Relaxed structures: Zr5Pb3Sn

In Zr5Pb3Sn, one Sn atom in 4 was replaced by Al or In. All runs used one cell of 36 atoms, in which the atoms and the lattice relaxed.

Zr5Pb3Sn (P63/mcm), relaxed in r2SCAN (VASP):
{"group": "P6_3/mcm", "cell": {"a": 8.922, "c": 6.028}, "sites": [["Pb", "6g", 0, 0.3867, 0.25], ["Sn", "2b", 0, 0, 0], ["Zr", "4d", "1/3", "2/3", 0], ["Zr", "6g", 0, 0.2775, 0.75]]}

Zr5Pb3Sn (P63/mcm), relaxed in PBEsol (VASP):
{"group": "P6_3/mcm", "cell": {"a": 8.834, "c": 5.964}, "sites": [["Pb", "6g", 0, 0.3854, 0.25], ["Sn", "2b", 0, 0, 0], ["Zr", "4d", "1/3", "2/3", 0], ["Zr", "6g", 0, 0.2786, 0.75]]}

Al substituting for Sn in Zr5Pb3Sn (P63/mcm), 1 in 4, relaxed in r2SCAN (VASP):
{"group": "P-31m", "cell": {"a": 8.901, "c": 12.008}, "sites": [["Al", "1a", 0, 0, 0], ["Pb", "6k", 0, 0.3864, 0.3741], ["Pb", "6k", 0, 0.3872, 0.8742], ["Sn", "1b", 0, 0, 0.5], ["Sn", "2e", 0, 0, 0.2455], ["Zr", "2c", "1/3", "2/3", 0], ["Zr", "2d", "1/3", "2/3", 0.5], ["Zr", "4h", "1/3", "2/3", 0.2498], ["Zr", "6k", 0, 0.2733, 0.1194], ["Zr", "6k", 0, 0.2767, 0.6249]]}

Al substituting for Sn in Zr5Pb3Sn (P63/mcm), 1 in 4, relaxed in PBEsol (VASP):
{"group": "P-31m", "cell": {"a": 8.815, "c": 11.878}, "sites": [["Al", "1a", 0, 0, 0], ["Pb", "6k", 0, 0.3851, 0.3739], ["Pb", "6k", 0, 0.3858, 0.8742], ["Sn", "1b", 0, 0, 0.5], ["Sn", "2e", 0, 0, 0.2461], ["Zr", "2c", "1/3", "2/3", 0], ["Zr", "2d", "1/3", "2/3", 0.5], ["Zr", "4h", "1/3", "2/3", 0.2498], ["Zr", "6k", 0, 0.2748, 0.1199], ["Zr", "6k", 0, 0.2781, 0.6244]]}

In substituting for Sn in Zr5Pb3Sn (P63/mcm), 1 in 4, relaxed in r2SCAN (VASP):
{"group": "P-31m", "cell": {"a": 8.922, "c": 12.042}, "sites": [["In", "1a", 0, 0, 0], ["Pb", "6k", 0, 0.3846, 0.8756], ["Pb", "6k", 0, 0.3871, 0.3751], ["Sn", "1b", 0, 0, 0.5], ["Sn", "2e", 0, 0, 0.2486], ["Zr", "2c", "1/3", "2/3", 0], ["Zr", "2d", "1/3", "2/3", 0.5], ["Zr", "4h", "1/3", "2/3", 0.2497], ["Zr", "6k", 0, 0.2771, 0.6249], ["Zr", "6k", 0, 0.2788, 0.1254]]}

In substituting for Sn in Zr5Pb3Sn (P63/mcm), 1 in 4, relaxed in PBEsol (VASP):
{"group": "P-31m", "cell": {"a": 8.834, "c": 11.912}, "sites": [["In", "1a", 0, 0, 0], ["Pb", "6k", 0, 0.3834, 0.8755], ["Pb", "6k", 0, 0.3858, 0.3751], ["Sn", "1b", 0, 0, 0.5], ["Sn", "2e", 0, 0, 0.2486], ["Zr", "2c", "1/3", "2/3", 0], ["Zr", "2d", "1/3", "2/3", 0.5], ["Zr", "4h", "1/3", "2/3", 0.2498], ["Zr", "6k", 0, 0.2783, 0.6249], ["Zr", "6k", 0, 0.28, 0.1255]]}
